Relaxed structures: CaBaTi2O6

In CaBaTi2O6, every Ti atom was replaced by Zr, Sn or Hf. Each began in the structure of CaBaTi2O6, and the atoms and the lattice relaxed within its symmetry.

CaBaSn2O6 (P4/mmm), held on the lattice of CaBaTi2O6, relaxed in PBE (VASP):
{"group": "P4/mmm", "cell": {"a": 3.963, "c": 7.909}, "sites": [["Ba", "1a", 0, 0, 0], ["Ca", "1b", 0, 0, 0.5], ["O", "1c", 0.5, 0.5, 0], ["O", "1d", 0.5, 0.5, 0.5], ["O", "4i", 0, 0.5, 0.2628], ["Sn", "2h", 0.5, 0.5, 0.2542]]}
